Relaxed structures: CuGePSe

Biaxial strain was applied to CuGePSe in the (10-10) plane. Positive strain is tensile. Indices refer to the conventional cell of the ordered crystal (R3m). The atoms and the rest of the lattice relaxed, so that the only stress is the imposed one.

CuGePSe (R3m), relaxed in r2SCAN (VASP):
{"group": "R3m", "cell": {"a": 3.845, "c": 19.052}, "sites": [["Cu", "3a", 0, 0, 0.0013], ["Ge", "3a", 0, 0, 0.5004], ["P", "3a", 0, 0, 0.1168], ["Se", "3a", 0, 0, 0.6242]]}

CuGePSe (R3m), relaxed in PBEsol (GPAW):
{"group": "R3m", "cell": {"a": 3.845, "c": 18.975}, "sites": [["Cu", "3a", 0, 0, 0.0001], ["Ge", "3a", 0, 0, 0.5005], ["P", "3a", 0, 0, 0.1164], ["Se", "3a", 0, 0, 0.6258]]}

CuGePSe (R3m), -0.75% biaxial strain in the (10-10) plane, relaxed in r2SCAN (VASP):
{"group": "Cm", "cell": {"a": 6.708, "b": 3.816, "c": 6.697, "beta": 109.72}, "sites": [["Cu", "2a", 0.0002, 0, 0.9974], ["Ge", "2a", 0.5, 0, 0.4991], ["P", "2a", 0.3829, 0.5, 0.6493], ["Se", "2a", 0.3743, 0, 0.1261]]}

CuGePSe (R3m), -0.75% biaxial strain in the (10-10) plane, relaxed in PBEsol (GPAW):
{"group": "Cm", "cell": {"a": 6.712, "b": 3.816, "c": 6.673, "beta": 109.83}, "sites": [["Cu", "2a", 0.0014, 0, 0.0012], ["Ge", "2a", 0.0001, 0.5, 0.4988], ["P", "2a", 0.3832, 0.5, 0.6505], ["Se", "2a", 0.3726, 0, 0.1214]]}

CuGePSe (R3m), +0.75% biaxial strain in the (10-10) plane, relaxed in r2SCAN (VASP):
{"group": "Cm", "cell": {"a": 6.612, "b": 3.874, "c": 6.761, "beta": 108.83}, "sites": [["Cu", "2a", 0.4976, 0.5, 0.9947], ["Ge", "2a", 0.4988, 0, 0.4986], ["P", "2a", 0.3832, 0.5, 0.65], ["Se", "2a", 0.3777, 0, 0.1287]]}

CuGePSe (R3m), +0.75% biaxial strain in the (10-10) plane, relaxed in PBEsol (GPAW):
{"group": "Cm", "cell": {"a": 6.606, "b": 3.873, "c": 6.734, "beta": 108.85}, "sites": [["Cu", "2a", 0.4985, 0.5, 0.9984], ["Ge", "2a", 0.4988, 0, 0.4983], ["P", "2a", 0.3839, 0.5, 0.6513], ["Se", "2a", 0.376, 0, 0.1239]]}

CuGePSe (R3m), +1.5% biaxial strain in the (10-10) plane, relaxed in r2SCAN (VASP):
{"group": "Cm", "cell": {"a": 6.566, "b": 3.903, "c": 6.794, "beta": 108.39}, "sites": [["Cu", "2a", 0.4965, 0.5, 0.9935], ["Ge", "2a", 0.4981, 0, 0.4984], ["P", "2a", 0.3832, 0.5, 0.6502], ["Se", "2a", 0.3795, 0, 0.1298]]}

CuGePSe (R3m), +1.5% biaxial strain in the (10-10) plane, relaxed in PBEsol (GPAW):
{"group": "Cm", "cell": {"a": 6.554, "b": 3.902, "c": 6.764, "beta": 108.36}, "sites": [["Cu", "2a", 0.4972, 0.5, 0.9972], ["Ge", "2a", 0.4982, 0, 0.4981], ["P", "2a", 0.3842, 0.5, 0.6515], ["Se", "2a", 0.3777, 0, 0.1251]]}

CuGePSe (R3m), +1.5% biaxial strain in the (10-10) plane, other dimensions held, relaxed in r2SCAN (VASP):
{"group": "Cm", "cell": {"a": 6.66, "b": 3.903, "c": 6.818, "beta": 109.0}, "sites": [["Cu", "2a", 0.4971, 0.5, 0.9943], ["Ge", "2a", 0.4989, 0, 0.4985], ["P", "2a", 0.3835, 0.5, 0.65], ["Se", "2a", 0.3778, 0, 0.1291]]}

CuGePSe (R3m), +1.5% biaxial strain in the (10-10) plane, other dimensions held, relaxed in PBEsol (GPAW):
{"group": "Cm", "cell": {"a": 6.659, "b": 3.902, "c": 6.793, "beta": 109.07}, "sites": [["Cu", "2a", 0.4984, 0.5, 0.9982], ["Ge", "2a", 0.4987, 0, 0.4983], ["P", "2a", 0.384, 0.5, 0.6513], ["Se", "2a", 0.3761, 0, 0.1242]]}
